Relaxed structures: Cs2KRbAu2P2

Hydrostatic pressure was applied to Cs2KRbAu2P2. The atoms and the lattice relaxed at each pressure.

Cs2KRbAu2P2 (Pm), relaxed in HSE06 (our DFT code):
{"group": "Pm", "cell": {"a": 6.383, "b": 6.567, "c": 6.677, "beta": 108.85}, "sites": [["Au", "2c", 0.0001, 0.25, 0.9969], ["Cs", "1a", 0.458, 0, 0.8251], ["Cs", "1b", 0.5452, 0.5, 0.1759], ["K", "1a", 0.812, 0, 0.4999], ["P", "1a", 0.2017, 0, 0.2485], ["P", "1b", 0.7902, 0.5, 0.7506], ["Rb", "1b", 0.1926, 0.5, 0.5061]]}

Cs2KRbAu2P2 (Pm), relaxed in LDA (VASP):
{"group": "Pm", "cell": {"a": 6.168, "b": 6.157, "c": 6.554, "beta": 108.13}, "sites": [["Au", "2c", 0.9985, 0.2506, 0.0034], ["Cs", "1a", 0.5444, 0, 0.1743], ["Cs", "1b", 0.4523, 0.5, 0.825], ["K", "1a", 0.1906, 0, 0.4951], ["P", "1a", 0.7885, 0, 0.7394], ["P", "1b", 0.2203, 0.5, 0.2621], ["Rb", "1b", 0.8069, 0.5, 0.4972]]}

Cs2KRbAu2P2 (Pm), relaxed in HISS+SOC (our DFT code):
{"group": "Pm", "cell": {"a": 6.335, "b": 6.513, "c": 6.686, "beta": 109.04}, "sites": [["Au", "2c", 0.0003, 0.2501, 0.9972], ["Cs", "1a", 0.456, 0, 0.826], ["Cs", "1b", 0.547, 0.5, 0.1752], ["K", "1a", 0.8083, 0, 0.5015], ["P", "1a", 0.1995, 0, 0.2489], ["P", "1b", 0.7931, 0.5, 0.7503], ["Rb", "1b", 0.1954, 0.5, 0.5037]]}

Cs2KRbAu2P2 (Pm), at 2 GPa, relaxed in HSE06 (our DFT code):
{"group": "Pm", "cell": {"a": 6.241, "b": 6.24, "c": 6.549, "beta": 107.79}, "sites": [["Au", "2c", 0.9991, 0.2502, 0.0029], ["Cs", "1a", 0.543, 0, 0.1782], ["Cs", "1b", 0.4535, 0.5, 0.8207], ["K", "1a", 0.1909, 0, 0.5067], ["P", "1a", 0.7846, 0, 0.7423], ["P", "1b", 0.2225, 0.5, 0.2581], ["Rb", "1b", 0.8074, 0.5, 0.4881]]}

Cs2KRbAu2P2 (Pm), at 2 GPa, relaxed in PBEsol (our DFT code):
{"group": "Pm", "cell": {"a": 6.161, "b": 6.07, "c": 6.457, "beta": 107.46}, "sites": [["Au", "2c", 0.9987, 0.2504, 0.0031], ["Cs", "1a", 0.5416, 0, 0.177], ["Cs", "1b", 0.455, 0.5, 0.8221], ["K", "1a", 0.1895, 0, 0.5069], ["P", "1a", 0.7782, 0, 0.7378], ["P", "1b", 0.2292, 0.5, 0.2626], ["Rb", "1b", 0.809, 0.5, 0.4874]]}

Cs2KRbAu2P2 (Pm), at 2 GPa, relaxed in r2SCAN (our DFT code):
{"group": "Pm", "cell": {"a": 6.198, "b": 6.204, "c": 6.579, "beta": 108.02}, "sites": [["Au", "2c", 0.0014, 0.2503, 0.9966], ["Cs", "1a", 0.4548, 0, 0.8242], ["Cs", "1b", 0.5493, 0.5, 0.1768], ["K", "1a", 0.8068, 0, 0.4993], ["P", "1a", 0.2133, 0, 0.2609], ["P", "1b", 0.779, 0.5, 0.7381], ["Rb", "1b", 0.194, 0.5, 0.5074]]}

Cs2KRbAu2P2 (Pm), at 2 GPa, relaxed in LDA (VASP):
{"group": "Pm", "cell": {"a": 6.071, "b": 5.954, "c": 6.414, "beta": 107.3}, "sites": [["Au", "2c", 0.9983, 0.2505, 0.0034], ["Cs", "1a", 0.5439, 0, 0.177], ["Cs", "1b", 0.4524, 0.5, 0.8222], ["K", "1a", 0.1913, 0, 0.5045], ["P", "1a", 0.7771, 0, 0.7335], ["P", "1b", 0.2308, 0.5, 0.2672], ["Rb", "1b", 0.808, 0.5, 0.4888]]}

Cs2KRbAu2P2 (Pm), at 4 GPa, relaxed in HSE06 (our DFT code):
{"group": "Pm", "cell": {"a": 6.141, "b": 6.054, "c": 6.437, "beta": 107.19}, "sites": [["Au", "2c", 0.9988, 0.2501, 0.0029], ["Cs", "1a", 0.5431, 0, 0.1792], ["Cs", "1b", 0.453, 0.5, 0.8196], ["K", "1a", 0.192, 0, 0.5119], ["P", "1a", 0.7762, 0, 0.7365], ["P", "1b", 0.2303, 0.5, 0.2635], ["Rb", "1b", 0.8078, 0.5, 0.4836]]}

Cs2KRbAu2P2 (Pm), at 4 GPa, relaxed in PBEsol (our DFT code):
{"group": "Pm", "cell": {"a": 6.073, "b": 5.91, "c": 6.341, "beta": 106.92}, "sites": [["Au", "2c", 0.9985, 0.2502, 0.003], ["Cs", "1a", 0.5415, 0, 0.1779], ["Cs", "1b", 0.4549, 0.5, 0.821], ["K", "1a", 0.1903, 0, 0.5131], ["P", "1a", 0.7702, 0, 0.7324], ["P", "1b", 0.2366, 0.5, 0.2675], ["Rb", "1b", 0.8096, 0.5, 0.4821]]}

Cs2KRbAu2P2 (Pm), at 4 GPa, relaxed in r2SCAN (our DFT code):
{"group": "Pm", "cell": {"a": 6.114, "b": 6.027, "c": 6.459, "beta": 107.34}, "sites": [["Au", "2c", 0.9984, 0.2502, 0.0033], ["Cs", "1a", 0.5447, 0, 0.1776], ["Cs", "1b", 0.4508, 0.5, 0.8212], ["K", "1a", 0.1932, 0, 0.5076], ["P", "1a", 0.7778, 0, 0.7341], ["P", "1b", 0.2294, 0.5, 0.2662], ["Rb", "1b", 0.8073, 0.5, 0.4866]]}

Cs2KRbAu2P2 (Pm), at 4 GPa, relaxed in LDA (VASP):
{"group": "Pm", "cell": {"a": 6.0, "b": 5.819, "c": 6.3, "beta": 106.79}, "sites": [["Au", "2c", 0.9982, 0.2503, 0.0034], ["Cs", "1a", 0.543, 0, 0.1778], ["Cs", "1b", 0.4529, 0.5, 0.8211], ["K", "1a", 0.1915, 0, 0.5114], ["P", "1a", 0.7695, 0, 0.729], ["P", "1b", 0.2378, 0.5, 0.271], ["Rb", "1b", 0.809, 0.5, 0.4831]]}

Cs2KRbAu2P2 (Pm), at 8 GPa, relaxed in HSE06 (our DFT code):
{"group": "Pm", "cell": {"a": 5.997, "b": 5.821, "c": 6.262, "beta": 106.49}, "sites": [["Au", "2c", 0.9985, 0.25, 0.0028], ["Cs", "1a", 0.5427, 0, 0.1792], ["Cs", "1b", 0.453, 0.5, 0.8193], ["K", "1a", 0.1922, 0, 0.519], ["P", "1a", 0.7653, 0, 0.7284], ["P", "1b", 0.2406, 0.5, 0.2709], ["Rb", "1b", 0.8093, 0.5, 0.4777]]}

Cs2KRbAu2P2 (Pm), at 8 GPa, relaxed in PBEsol (our DFT code):
{"group": "Pm", "cell": {"a": 5.943, "b": 5.703, "c": 6.163, "beta": 106.28}, "sites": [["Au", "2c", 0.9984, 0.25, 0.0029], ["Cs", "1a", 0.5407, 0, 0.1778], ["Cs", "1b", 0.4551, 0.5, 0.8207], ["K", "1a", 0.1903, 0, 0.5214], ["P", "1a", 0.7594, 0, 0.7245], ["P", "1b", 0.2466, 0.5, 0.2745], ["Rb", "1b", 0.8111, 0.5, 0.4753]]}

Cs2KRbAu2P2 (Pm), at 8 GPa, relaxed in r2SCAN (our DFT code):
{"group": "Pm", "cell": {"a": 5.988, "b": 5.803, "c": 6.276, "beta": 106.59}, "sites": [["Au", "2c", 0.9983, 0.2501, 0.0032], ["Cs", "1a", 0.5436, 0, 0.1783], ["Cs", "1b", 0.4514, 0.5, 0.82], ["K", "1a", 0.1927, 0, 0.5168], ["P", "1a", 0.7662, 0, 0.7269], ["P", "1b", 0.2402, 0.5, 0.2726], ["Rb", "1b", 0.8093, 0.5, 0.479]]}

Cs2KRbAu2P2 (Pm), at 8 GPa, relaxed in LDA (VASP):
{"group": "Pm", "cell": {"a": 5.89, "b": 5.636, "c": 6.129, "beta": 106.17}, "sites": [["Au", "2c", 0.9982, 0.2501, 0.0032], ["Cs", "1a", 0.5416, 0, 0.1776], ["Cs", "1b", 0.4538, 0.5, 0.8207], ["K", "1a", 0.191, 0, 0.5205], ["P", "1a", 0.759, 0, 0.7221], ["P", "1b", 0.2474, 0.5, 0.277], ["Rb", "1b", 0.8109, 0.5, 0.4758]]}

Cs2KRbAu2P2 (Pm), at 8 GPa, relaxed in HISS+SOC (our DFT code):
{"group": "Pm", "cell": {"a": 5.988, "b": 5.772, "c": 6.277, "beta": 106.39}, "sites": [["Au", "2c", 0.9986, 0.2502, 0.0027], ["Cs", "1a", 0.545, 0, 0.18], ["Cs", "1b", 0.451, 0.5, 0.8186], ["K", "1a", 0.194, 0, 0.5185], ["P", "1a", 0.7678, 0, 0.7297], ["P", "1b", 0.238, 0.5, 0.27], ["Rb", "1b", 0.8071, 0.5, 0.4779]]}
